Relaxed structures: Zn2SiO4

In Zn2SiO4, one Si atom in 4 was replaced by In or Sn. All runs used one cell of 28 atoms, in which the atoms and the lattice relaxed.

In substituting for Si in Zn2SiO4 (Imma), 1 in 4, spin-polarized, relaxed in r2SCAN:
28
Lattice="5.792 0 0 -2.896 5.9128 4.2906 2.896 -5.8594 4.217" pbc="T T T"
O 5.792 -0.213 1.882
O 2.896 0.224 2.04
Zn 1.48 -1.491 2.063
Zn 4.312 -1.491 2.063
O 2.896 -2.867 2.429
In 0 1.321 3.187
Zn 2.896 2.977 4.09
O -1.35 4.394 4.181
O 1.35 4.394 4.181
O 4.407 -4.389 4.285
O 7.177 -4.389 4.285
O 1.354 -1.325 4.302
O 4.438 -1.325 4.302
Zn 2.896 0.008 4.394
O 1.584 1.482 4.432
O 4.208 1.482 4.432
Zn 2.896 -2.884 4.482
Si 5.792 -4.393 5.179
Si 5.792 -1.376 5.242
O 5.792 -2.896 5.986
O 5.792 -0.136 6.329
O 2.896 2.995 6.257
Zn 1.473 1.526 6.448
Zn 4.319 1.526 6.448
O 2.896 -2.683 6.461
O 2.896 -0.021 6.545
Si 2.896 -1.375 7.461
Zn 5.792 -0.019 8.408

In substituting for Si in Zn2SiO4 (Imma), 1 in 4, spin-polarized, relaxed in PBEsol:
28
Lattice="5.787 0 0 -2.8935 5.9082 4.298 2.8935 -5.8545 4.2238" pbc="T T T"
O 5.787 -0.21 1.885
O 2.893 0.201 2.04
Zn 1.477 -1.49 2.073
Zn 4.31 -1.49 2.073
O 2.893 -2.866 2.436
In 0 1.323 3.196
Zn 2.893 2.976 4.108
O -1.357 4.391 4.192
O 1.357 4.391 4.192
O 4.394 -4.388 4.288
O 7.18 -4.388 4.288
O 1.358 -1.329 4.303
O 4.429 -1.329 4.303
Zn 2.893 0.005 4.401
O 1.586 1.485 4.437
O 4.201 1.485 4.437
Zn 2.893 -2.883 4.489
Si 5.787 -4.397 5.185
Si 5.787 -1.377 5.25
O 5.787 -2.899 6.005
O 5.787 -0.126 6.341
O 2.893 3 6.271
O 2.893 -2.681 6.465
Zn 1.469 1.529 6.454
Zn 4.318 1.529 6.454
O 2.893 -0.01 6.553
Si 2.893 -1.371 7.473
Zn 5.787 -0.011 8.421

Sn substituting for Si in Zn2SiO4 (Imma), 1 in 4, relaxed in r2SCAN:
28
Lattice="5.82 0 0 -2.91 5.8954 4.2553 2.91 -5.8584 4.2047" pbc="T T T"
O 5.82 -0.136 1.937
Zn 1.481 -1.522 2.067
Zn 4.339 -1.522 2.067
O 2.91 0.208 2.06
O 0 3.135 2.273
O 2.91 -2.923 2.419
Sn 0 1.346 3.189
Zn 2.91 2.982 4.056
O -1.354 4.423 4.155
O 1.354 4.423 4.155
O 4.435 -4.398 4.3
O 7.205 -4.398 4.3
O 1.353 -1.378 4.286
O 4.467 -1.378 4.286
Zn 2.91 -0.022 4.314
O 1.554 1.482 4.329
O 4.266 1.482 4.329
Zn 2.91 -2.887 4.438
Si 5.82 -4.413 5.191
Si 5.82 -1.408 5.22
O 5.82 -2.913 6.005
O 2.91 2.978 6.141
O 5.82 -0.147 6.28
Zn 1.487 1.529 6.407
Zn 4.333 1.529 6.407
O 2.91 -0.04 6.464
Si 2.91 -1.346 7.44
Zn 5.82 -0.008 8.362

Sn substituting for Si in Zn2SiO4 (Imma), 1 in 4, relaxed in PBEsol:
28
Lattice="5.8215 0 0 -2.9107 5.8959 4.2566 2.9107 -5.8585 4.2055" pbc="T T T"
O 5.821 -0.146 1.931
Zn 1.484 -1.523 2.068
Zn 4.338 -1.523 2.068
O 2.911 0.198 2.067
O 0 3.133 2.267
O 2.911 -2.923 2.427
Sn 0 1.339 3.192
Zn 2.911 2.986 4.053
O -1.36 4.424 4.162
O 1.36 4.424 4.162
O 4.43 -4.398 4.296
O 7.213 -4.398 4.296
O 1.358 -1.378 4.279
O 4.463 -1.378 4.279
Zn 2.911 -0.024 4.313
O 1.56 1.485 4.336
O 4.261 1.485 4.336
Zn 2.911 -2.887 4.442
Si 5.821 -4.417 5.192
Si 5.821 -1.403 5.22
O 5.821 -2.912 6.014
O 2.911 2.978 6.137
O 5.821 -0.135 6.285
Zn 1.486 1.529 6.41
Zn 4.335 1.529 6.41
O 2.911 -0.033 6.46
Si 2.911 -1.344 7.442
Zn 5.821 -0.004 8.362

Sn substituting for Si in Zn2SiO4 (Imma), 1 in 4, relaxed in HSE06:
28
Lattice="5.8236 0 0 -2.9118 5.8971 4.2713 2.9118 -5.8642 4.2264" pbc="T T T"
O 5.824 -0.122 1.957
Zn 1.48 -1.518 2.077
Zn 4.344 -1.518 2.077
O 2.912 0.212 2.056
O 0 3.13 2.297
O 2.912 -2.923 2.436
Sn 0 1.35 3.21
Zn 2.912 2.976 4.074
O -1.354 4.424 4.168
O 1.354 4.424 4.168
O 4.44 -4.405 4.318
O 7.207 -4.405 4.318
O 1.352 -1.382 4.31
O 4.471 -1.382 4.31
Zn 2.912 -0.026 4.347
O 1.55 1.475 4.343
O 4.274 1.475 4.343
Zn 2.912 -2.893 4.461
Si 5.824 -4.419 5.208
Si 5.824 -1.412 5.243
O 5.824 -2.92 6.018
O 2.912 2.979 6.155
O 5.824 -0.155 6.304
Zn 1.487 1.53 6.433
Zn 4.336 1.53 6.433
O 2.912 -0.048 6.498
Si 2.912 -1.351 7.476
Zn 5.824 -0.013 8.404

Sn substituting for Si in Zn2SiO4 (Imma), 1 in 4, relaxed in HISS:
28
Lattice="5.7926 0 0 -2.8963 5.8681 4.2409 2.8963 -5.8364 4.1977" pbc="T T T"
O 5.793 -0.117 1.95
O 2.896 0.206 2.043
Zn 1.47 -1.513 2.063
Zn 4.323 -1.513 2.063
O 0 3.113 2.28
O 2.896 -2.909 2.414
Sn 0 1.348 3.183
Zn 2.896 2.959 4.043
O -1.347 4.402 4.136
O 1.347 4.402 4.136
O 4.416 -4.385 4.292
O 7.169 -4.385 4.292
O 1.346 -1.376 4.284
O 4.447 -1.376 4.284
Zn 2.896 -0.026 4.314
O 1.538 1.466 4.306
O 4.255 1.466 4.306
Zn 2.896 -2.88 4.429
Si 5.793 -4.4 5.175
Si 5.793 -1.406 5.21
O 5.793 -2.907 5.981
O 2.896 2.963 6.116
O 5.793 -0.153 6.262
Zn 1.479 1.524 6.385
Zn 4.314 1.524 6.385
O 2.896 -0.047 6.453
Si 2.896 -1.344 7.422
Zn 5.793 -0.014 8.348
